Relaxed structures: In4BAs2Sb3

One point defect at a time was put into In4BAs2Sb3: In-on-As antisite (site 2 of 2); In vacancy (next to 1 As and 3 Sb); Sb vacancy (next to 4 In). The perfect cell has 30 atoms. Its lattice was held, and the atoms relaxed.

In4BAs2Sb3 (Cm), relaxed in PBEsol:
{"group": "Cm", "cell": {"a": 7.447, "b": 4.3, "c": 18.031, "beta": 97.91}, "sites": [["As", "2a", 0.0517, 0.5, 0.6549], ["As", "2a", 0.1526, 0, 0.4578], ["B", "2a", 0.4974, 0.5, 0.9926], ["In", "2a", 0.1003, 0.5, 0.801], ["In", "2a", 0.2017, 0, 0.6051], ["In", "2a", 0.3026, 0.5, 0.4078], ["In", "2a", 0.3952, 0, 0.1858], ["Sb", "2a", 0.2502, 0.5, 0.2507], ["Sb", "2a", 0.3428, 0, 0.0285], ["Sb", "2a", 0.4553, 0.5, 0.866]]}

A neutral In-on-As antisite (site 2 of 2) in In4BAs2Sb3 (Cm), 30-atom cell, relaxed in PBEsol:
30
Lattice="6.4496 -3.7237 0 6.4496 3.7237 0 -2.1499 1.2412 17.859" pbc="T T T"
B 4.305 0.004 0.125
B 8.591 0.005 0.146
B 6.449 3.717 0.125
Sb 4.323 0.011 2.374
Sb 8.578 0.012 2.392
Sb 6.451 3.698 2.374
In 6.448 -1.277 3.547
In 2.18 -1.222 3.547
In 4.277 2.496 3.547
As 6.451 -1.258 6.129
As 2.165 -1.234 6.129
As 4.291 2.487 6.128
In 2.153 1.24 7.038
In 6.454 1.239 6.983
In 10.752 1.239 7.038
As 2.153 1.242 9.678
In 6.445 1.244 9.689
As 10.75 1.238 9.678
In 4.232 -0.043 10.606
In 8.665 -0.038 10.603
In 0.004 0.08 10.606
Sb 0.002 0.05 13.404
Sb 4.258 -0.026 13.404
Sb 8.63 -0.018 13.401
In 6.447 -1.194 14.579
In 4.335 2.462 14.558
In 8.558 2.461 14.579
Sb 4.308 2.477 17.348
Sb 6.448 -1.228 17.369
Sb 8.588 2.477 17.369

A neutral In vacancy (next to 1 As and 3 Sb) in In4BAs2Sb3 (Cm), 30-atom cell, relaxed in PBEsol:
29
Lattice="6.4496 -3.7237 0 6.4496 3.7237 0 -2.1499 1.2412 17.859" pbc="T T T"
B 8.663 -0.037 0.287
B 4.299 0.083 0.286
B 6.377 3.683 0.286
Sb 8.996 -0.229 2.54
Sb 4.304 0.463 2.54
Sb 6.051 3.488 2.54
In 2.152 -1.239 3.522
In 6.449 -1.244 3.522
As 4.305 2.48 5.709
As 2.153 -1.24 6.161
As 6.45 -1.245 6.161
In 10.749 1.095 6.917
In 2.276 1.315 6.917
In 6.332 1.309 6.916
As 6.45 1.241 9.608
As 10.745 1.23 9.609
As 2.157 1.251 9.609
In 0.002 0 10.489
In 4.301 -0.002 10.489
In 8.599 0 10.523
Sb 0.003 0.003 13.353
Sb 4.299 -0.005 13.353
Sb 8.593 0.003 13.401
In 6.431 -1.251 14.618
In 2.149 -1.22 14.618
In 4.316 2.473 14.604
Sb 4.305 2.479 17.447
Sb 2.148 -1.23 17.456
Sb 6.439 -1.245 17.456

A neutral Sb vacancy (next to 4 In) in In4BAs2Sb3 (Cm), 30-atom cell, relaxed in PBEsol:
29
Lattice="6.4496 -3.7237 0 6.4496 3.7237 0 -2.1499 1.2412 17.859" pbc="T T T"
B 0.358 -0.207 0.108
B 3.943 -0.203 0.105
B 8.597 0.411 0.105
Sb 0.048 -0.028 2.319
Sb 4.254 -0.028 2.316
Sb 8.601 0.053 2.316
In 6.452 -1.24 3.49
In 4.3 2.48 3.49
In 2.154 -1.244 3.673
As 6.455 -1.235 6.149
As 4.297 2.475 6.149
As 2.167 -1.251 6.293
In 4.347 -2.51 7.138
In 6.431 1.243 7.136
In 2.139 1.256 7.136
As 4.315 -2.491 9.804
As 2.146 1.247 9.802
As 6.443 1.242 9.802
In 4.296 -0.002 10.73
In 8.6 0.004 10.73
In 0.006 -0.004 10.793
Sb 4.287 -0.002 13.548
Sb 8.594 0.012 13.548
In 1.605 -0.927 14.283
In -0.004 1.881 14.285
In 4.819 2.786 14.285
Sb 1.994 -1.151 17.189
Sb 0 2.311 17.193
Sb 4.448 2.569 17.193
